Relaxed structures: ZrAuGe2

In ZrAuGe2, every Au atom was replaced by Zn, Pd or Ag. Each began in the structure of ZrAuGe2, and the atoms and the lattice relaxed within its symmetry.

ZrAuGe2 (P4/nmm), relaxed in LDA (GPAW):
{"group": "P4/nmm", "origin": 2, "cell": {"a": 3.873, "c": 9.227}, "sites": [["Au", "2a", 0.25, 0.75, 0], ["Ge", "2b", 0.25, 0.75, 0.5], ["Ge", "2c", 0.25, 0.25, 0.2092], ["Zr", "2c", 0.25, 0.25, 0.7298]]}

ZrAuGe2 (P4/nmm), relaxed in OFR2 (VASP):
{"group": "P4/nmm", "origin": 2, "cell": {"a": 3.89, "c": 9.401}, "sites": [["Au", "2a", 0.25, 0.75, 0], ["Ge", "2b", 0.25, 0.75, 0.5], ["Ge", "2c", 0.25, 0.25, 0.2071], ["Zr", "2c", 0.25, 0.25, 0.7289]]}

ZrZnGe2 (P4/nmm), relaxed in LDA (GPAW):
{"group": "P4/nmm", "origin": 2, "cell": {"a": 3.77, "c": 9.143}, "sites": [["Ge", "2b", 0.25, 0.75, 0.5], ["Ge", "2c", 0.25, 0.25, 0.1951], ["Zn", "2a", 0.25, 0.75, 0], ["Zr", "2c", 0.25, 0.25, 0.7333]]}

ZrZnGe2 (P4/nmm), relaxed in r2SCAN (our DFT code):
{"group": "P4/nmm", "origin": 2, "cell": {"a": 3.816, "c": 9.446}, "sites": [["Ge", "2b", 0.25, 0.75, 0.5], ["Ge", "2c", 0.25, 0.25, 0.1901], ["Zn", "2a", 0.25, 0.75, 0], ["Zr", "2c", 0.25, 0.25, 0.7305]]}

ZrZnGe2 (P4/nmm), relaxed in HSE06 (our DFT code):
{"group": "P4/nmm", "origin": 2, "cell": {"a": 3.843, "c": 9.293}, "sites": [["Ge", "2b", 0.25, 0.75, 0.5], ["Ge", "2c", 0.25, 0.25, 0.1972], ["Zn", "2a", 0.25, 0.75, 0], ["Zr", "2c", 0.25, 0.25, 0.7311]]}

ZrPdGe2 (P4/nmm), relaxed in PBEsol (our DFT code):
{"group": "P4/nmm", "origin": 2, "cell": {"a": 3.855, "c": 9.091}, "sites": [["Ge", "2b", 0.25, 0.75, 0.5], ["Ge", "2c", 0.25, 0.25, 0.1874], ["Pd", "2a", 0.25, 0.75, 0], ["Zr", "2c", 0.25, 0.25, 0.7362]]}

ZrPdGe2 (P4/nmm), relaxed in LDA (GPAW):
{"group": "P4/nmm", "origin": 2, "cell": {"a": 3.822, "c": 9.018}, "sites": [["Ge", "2b", 0.25, 0.75, 0.5], ["Ge", "2c", 0.25, 0.25, 0.1878], ["Pd", "2a", 0.25, 0.75, 0], ["Zr", "2c", 0.25, 0.25, 0.7361]]}

ZrPdGe2 (P4/nmm), relaxed in r2SCAN (our DFT code):
{"group": "P4/nmm", "origin": 2, "cell": {"a": 3.876, "c": 9.238}, "sites": [["Ge", "2b", 0.25, 0.75, 0.5], ["Ge", "2c", 0.25, 0.25, 0.1829], ["Pd", "2a", 0.25, 0.75, 0], ["Zr", "2c", 0.25, 0.25, 0.734]]}

ZrPdGe2 (P4/nmm), relaxed in HSE06 (our DFT code):
{"group": "P4/nmm", "origin": 2, "cell": {"a": 3.878, "c": 9.138}, "sites": [["Ge", "2b", 0.25, 0.75, 0.5], ["Ge", "2c", 0.25, 0.25, 0.1854], ["Pd", "2a", 0.25, 0.75, 0], ["Zr", "2c", 0.25, 0.25, 0.7357]]}

ZrAgGe2 (P4/nmm), relaxed in PBEsol (our DFT code):
{"group": "P4/nmm", "origin": 2, "cell": {"a": 3.851, "c": 9.462}, "sites": [["Ag", "2a", 0.25, 0.75, 0], ["Ge", "2b", 0.25, 0.75, 0.5], ["Ge", "2c", 0.25, 0.25, 0.2043], ["Zr", "2c", 0.25, 0.25, 0.7266]]}

ZrAgGe2 (P4/nmm), relaxed in LDA (GPAW):
{"group": "P4/nmm", "origin": 2, "cell": {"a": 3.815, "c": 9.376}, "sites": [["Ag", "2a", 0.25, 0.75, 0], ["Ge", "2b", 0.25, 0.75, 0.5], ["Ge", "2c", 0.25, 0.25, 0.2035], ["Zr", "2c", 0.25, 0.25, 0.7265]]}

ZrAgGe2 (P4/nmm), relaxed in OFR2 (VASP):
{"group": "P4/nmm", "origin": 2, "cell": {"a": 3.843, "c": 9.574}, "sites": [["Ag", "2a", 0.25, 0.75, 0], ["Ge", "2b", 0.25, 0.75, 0.5], ["Ge", "2c", 0.25, 0.25, 0.2027], ["Zr", "2c", 0.25, 0.25, 0.7253]]}

ZrPdGe2 (P4/nmm), held on the lattice of ZrAuGe2, relaxed in PBEsol (our DFT code):
{"group": "P4/nmm", "origin": 2, "cell": {"a": 3.897, "c": 9.304}, "sites": [["Ge", "2b", 0.25, 0.75, 0.5], ["Ge", "2c", 0.25, 0.25, 0.1824], ["Pd", "2a", 0.25, 0.75, 0], ["Zr", "2c", 0.25, 0.25, 0.7355]]}

ZrPdGe2 (P4/nmm), held on the lattice of ZrAuGe2, relaxed in LDA (GPAW):
{"group": "P4/nmm", "origin": 2, "cell": {"a": 3.873, "c": 9.228}, "sites": [["Ge", "2b", 0.25, 0.75, 0.5], ["Ge", "2c", 0.25, 0.25, 0.1822], ["Pd", "2a", 0.25, 0.75, 0], ["Zr", "2c", 0.25, 0.25, 0.7354]]}

ZrPdGe2 (P4/nmm), held on the lattice of ZrAuGe2, relaxed in r2SCAN (our DFT code):
{"group": "P4/nmm", "origin": 2, "cell": {"a": 3.91, "c": 9.487}, "sites": [["Ge", "2b", 0.25, 0.75, 0.5], ["Ge", "2c", 0.25, 0.25, 0.1776], ["Pd", "2a", 0.25, 0.75, 0], ["Zr", "2c", 0.25, 0.25, 0.7323]]}

ZrPdGe2 (P4/nmm), held on the lattice of ZrAuGe2, relaxed in HSE06 (our DFT code):
{"group": "P4/nmm", "origin": 2, "cell": {"a": 3.903, "c": 9.462}, "sites": [["Ge", "2b", 0.25, 0.75, 0.5], ["Ge", "2c", 0.25, 0.25, 0.178], ["Pd", "2a", 0.25, 0.75, 0], ["Zr", "2c", 0.25, 0.25, 0.7326]]}
